Crystal record: BaMnZnF6 (P312)

The starting structure is a calculated one from the Alexandria database (agm005097250).

HSE06: hybrid DFT (VASP), gave the structure
r2SCAN: meta-GGA DFT (VASP), relaxed for itself
LDA+U: local-orbital DFT (SIESTA; U = 4 eV on Mn 3d), at the HSE06 geometry
MACE-MPA-0: machine-learned potential, relaxed for itself

Computing times, on virtual CPUs of a shared Intel Xeon server
Method | k-points | One run
HSE06 (VASP) | 3×3×3 | not given
r2SCAN (VASP) | 6×6×5 | not given
LDA+U (SIESTA) | 6×6×5 | 86 s on 4 CPUs
mBEEF (VASP) | 6×6×5 | not given
B3LYP (VASP) | 3×3×3 | not given
HSE06+BSE (VASP) | 5×5×4 | not given
MACE-MPA-0 | n/a | under 1 s on 1 CPU
PBEsol+DMFT (w2dynamics) | 8×8×8 | not given
One run is the wall time to compute the 9-atom cell from scratch, at fixed geometry with those k-points, plus any analysis of its bands, orbitals and charges, which differs between methods. Semilocal runs correct the energies, forces and stresses of HSE06 (VASP) for a coarse k-mesh, and a single run's time leaves them out. The time of a method with +BSE in its name includes its semilocal bands and screening, but not the run whose gap it borrows. DMFT's k-points and times are for primitive cells, which can have fewer atoms, and one run covers its bands and all the iterations of its loop.

The formation energy's elemental references include antiferromagnetic fcc Mn. The HSE06 k-mesh is coarse, which can put its gap about 0.05 eV off. The spins were started parallel, and another order may lie lower.

data_BaMnZnF6
_symmetry_space_group_name_H-M 'P312'
_symmetry_Int_Tables_number 149
_cell_length_a 5.527
_cell_length_b 5.527
_cell_length_c 5.536
_cell_angle_alpha 90
_cell_angle_beta 90
_cell_angle_gamma 120
loop_
_atom_site_label
_atom_site_fract_x
_atom_site_fract_y
_atom_site_fract_z
F1 0.0094 0.377 0.2933
Mn1 0.6667 0.3333 0.5
Zn1 0.3333 0.6667 0.5
Ba1 0 0 0

Ba has 6 F at 2.62 Å; Mn has 6 F at 2.12 Å; Zn has 6 F at 2.05 Å.

Property | HSE06 | r2SCAN | LDA+U | MACE-MPA-0
Band gap (eV) | 4.73 | 2.83 | 3.19 | n/a
Formation energy (eV/atom) | −3.166 | −3.233 | n/a | n/a
Spin moment per atom (μB) | 0.56 | 0.56 | 0.56 | n/a
Volume per atom (Å³) | 16.28 | 16.01 | n/a | 16.99
Bulk modulus (GPa) | n/a | n/a | n/a | 55

In HSE06 the conduction edge is mainly Zn s and F s. Dynamical mean-field theory (PBEsol+DMFT in w2dynamics; U = 6.8 eV and J = 0.76 eV on Mn d; a static U of 12 eV on F p) describes the paramagnet at 600 K. Such results depend on U and J, and a gap is typically 0.6 eV off. The paramagnet is an insulator, whose states are 84% Mn d just below the gap and 0% just above. It has a gap of about 6.1 eV and unscreened d moments of up to 4.9 μB. Excitons were added by the Bethe-Salpeter equation (HSE06+BSE, in VASP), on r2SCAN bands moved rigidly to the gap of HSE06. In tests, such excitons' binding energies lay 10 to 90% above those of published calculations. The ions are held still. In a polar crystal their screening weakens the real binding, at times severalfold if it is well under 1 eV. In a magnet the binding energy is rough, and excitons that flip a spin are left out. The equation's k-mesh and limited bands can put its refractive index 5% off, or 10% near the absorption edge. HSE06's gap is often 1 to 3 eV too narrow in a wide-gap crystal, and about 1 eV in a thin film, which puts the excitons too low by as much, and an index up to 15% too high. In HSE06+BSE, the lowest direct exciton's binding energy is 1.70 eV and the mean refractive index at 589 nm is 1.48. The binding energy counts from the smallest direct gap, and that exciton is dark or weak.

At 0 K, MACE-MPA-0 finds it unstable, with imaginary vibration in a supercell of 72 atoms (down to 26i cm⁻¹).